Sb4GaPAs4 (R3m)

This crystal was modelled from In4GaPAs4 (R3m; itself made from InAs by substitution) by replacing In by Sb.

PBEsol: plane-wave DFT (our DFT code), gave the structure
BEEF-vdW: plane-wave DFT (VASP), relaxed for itself

Computing times, on virtual CPUs of a shared AMD EPYC server
Method | k-points | One run
PBEsol (our DFT code) | 8×8×8 | 2.7 min on 1 CPU
BEEF-vdW (VASP) | 8×8×8 | not given
HSE06 (VASP) | 5×5×5 | not given
One run is the wall time to compute the 10-atom cell from scratch, at fixed geometry with those k-points, plus any analysis of its bands, orbitals and charges, which differs between methods.

The cell's proportions changed by 44% as it relaxed. A machine-learned potential finds that this structure, once disturbed, distorts and gains at least 28 meV per atom. The formation energy's elemental references include orthorhombic P. BEEF-vdW is a GGA with nonlocal correlation for dispersion forces, fitted with surface chemistry in mind. The density of states is a broadened average over interpolated bands, and can be 20% or more from the value at the Fermi level itself.

The crystal is trigonal, R3m (No. 160, hexagonal axes), with a = 3.879 Å, c = 68.576 Å. Its sites are P 3a (0, 0, 0.8127); Ga 3a (0, 0, 0.8479); As 3a (0, 0, 0.9987), 3a (0, 0, 0.5951), 3a (0, 0, 0.1933), 3a (0, 0, 0.4068); Sb 3a (0, 0, 0.6437), 3a (0, 0, 0.2400), 3a (0, 0, 0.4599), 3a (0, 0, 0.0519).

Method | Formation energy (eV/atom) | Volume per atom (Å³) | Density of states at E_F (states/eV per atom) | Highest phonon at Γ (cm⁻¹)
PBEsol | 0.119 | 29.78 | 0.22 | 341
BEEF-vdW | 0.043 | 34.62 | 0.14 | n/a

It has no band gap in PBEsol. r2SCAN in our DFT code has no result, as it relaxes the crystal to another structure. The hybrid HSE12 in our DFT code has no result, as it relaxes the crystal to another structure.

At 0 K, PBEsol finds a vibration that is very soft or unstable. In PBEsol it is unstable against its elements.